Computed properties of Ru7Ag (Fmm2)

Ru7Ag was built from Co7Ag (Fmm2; itself made from Co by substitution) by replacing Co by Ru.

How was it computed?
Structure relaxed by PBEsol in the program VASP. Relaxed separately: the machine-learned potential PET-OMat-S.

Computing times, on virtual CPUs of a shared Intel Xeon server
Method | k-points | One run
PBEsol (VASP) | 10×10×10 | not given
r2SCAN (VASP) | 10×10×10 | not given
mBEEF (VASP) | 10×10×10 | not given
PET-OMat-S | n/a | under 1 s on 1 CPU
PBEsol+DMFT (w2dynamics) | 8×8×8 | 12 min on 16 CPUs
One run is the wall time to compute the 8-atom cell from scratch, at fixed geometry with those k-points, plus any analysis of its bands, orbitals and charges, which differs between methods. DMFT's k-points and times are for primitive cells, which can have fewer atoms, and one run covers its bands and all the iterations of its loop.

The density of states is a broadened average over interpolated bands, and can be 20% or more from the value at the Fermi level itself.

Where are the atoms?
data_Ru7Ag
_symmetry_space_group_name_H-M 'Fmm2'
_symmetry_Int_Tables_number 42
_cell_length_a 5.4
_cell_length_b 8.621
_cell_length_c 9.409
_cell_angle_alpha 90
_cell_angle_beta 90
_cell_angle_gamma 90
loop_
_atom_site_label
_atom_site_fract_x
_atom_site_fract_y
_atom_site_fract_z
Ru1 0 0.2397 0.0399
Ru2 0.2471 0 0.4558
Ru3 0.25 0.25 0.2976
Ru4 0 0 0.2094
Ag1 0 0 0.7038

What does the calculation predict?
Property | PBEsol | PET-OMat-S
Formation energy (eV/atom) | 0.275 | 0.276
Volume per atom (Å³) | 13.69 | 14.19
Bulk modulus (GPa) | n/a | 260
Density of states at E_F (states/eV per atom) | 1.07 | n/a

It has no band gap in PBEsol, and the states at the Fermi level are mainly Ru d. Dynamical mean-field theory (PBEsol+DMFT in w2dynamics; U = 4.7 eV and J = 0.62 eV on Ru d) describes the paramagnet at 600 K. Such results depend on U and J. The paramagnet is a Fermi liquid. It has a mass enhancement of 1.2 and no large unscreened d moment.

What is known of its stability?
At 0 K, PET-OMat-S finds no imaginary vibration in a supercell of 64 atoms. In PBEsol it is unstable against its elements.